Computed properties of Ti3RuPt2Fe3Al3 (Imm2)

This crystal was modelled from TiRuFeAl (F-43m) by replacing 66.7% of the Ru by Pt in an ordered pattern.

PBEsol: plane-wave DFT, gave the structure
PET-OMat-S: machine-learned potential, relaxed for itself

Computing times, on virtual CPUs of a shared AMD EPYC server
Method | k-points | One run
PBEsol | 8×8×8 | 2.1 min on 2 CPUs
r2SCAN | 8×8×8 | 3 min on 2 CPUs
PET-OMat-S | n/a | under 1 s on 1 CPU
PBEsol+DMFT (w2dynamics) | 8×8×8 | not given
One run is the wall time to compute the 12-atom cell from scratch, at fixed geometry with those k-points, plus any analysis of its bands, orbitals and charges, which differs between methods. DMFT's k-points and times are for primitive cells, which can have fewer atoms, and one run covers its bands and all the iterations of its loop.

The density of states is a broadened average over interpolated bands, and can be 20% or more from the value at the Fermi level itself. Bulk Ti3RuPt2Fe3Al3 was computed with parallel spins. At its relaxed geometry under PBEsol, one antiparallel start ends within 15 meV per magnetic atom, so the true order is left open.

data_Ti3RuPt2Fe3Al3
_symmetry_space_group_name_H-M 'Imm2'
_symmetry_Int_Tables_number 44
_cell_length_a 4.171
_cell_length_b 12.517
_cell_length_c 6.048
_cell_angle_alpha 90
_cell_angle_beta 90
_cell_angle_gamma 90
loop_
_atom_site_label
_atom_site_fract_x
_atom_site_fract_y
_atom_site_fract_z
Al1 0 0.3351 0.5023
Al2 0 0 0.4955
Ti1 0 0.3372 0.9933
Ti2 0 0 0.012
Fe1 0 0.1684 0.2509
Fe2 0 0.5 0.2487
Pt1 0 0.1662 0.7503
Ru1 0.5 0 0.25

At 0 K, PBEsol finds no imaginary vibration at the zone centre. Its PBEsol energy of mixing from TiRuFeAl and TiPtFeAl in the F-43m structure is −51 meV/atom.

Property | Method and value
Formation energy (eV/atom) | PBEsol gives −0.747, PET-OMat-S gives −0.735
Spin moment per atom (μB) | PBEsol gives 0.08
Volume per atom (Å³) | PBEsol gives 13.16, PET-OMat-S gives 13.53
Bulk modulus (GPa) | PBEsol gives 212, PET-OMat-S gives 194
Density of states within 0.4 eV of E_F (states/eV per atom) | PBEsol gives 0.47

It has no band gap in PBEsol. The hybrid HSEsol in a DFT program has no result, as its electronic state failed the program's own checks. Dynamical mean-field theory (PBEsol+DMFT in w2dynamics; U = 6.6 eV and J = 0.82 eV on Fe d; U = 4.7 eV and J = 0.62 eV on Ru d; U = 3.7 eV and J = 0.57 eV on Ti d) describes the paramagnet at 600 K. Such results depend on U and J. The paramagnet is a Fermi liquid. It has a mass enhancement of 1.6 and no large unscreened d moment.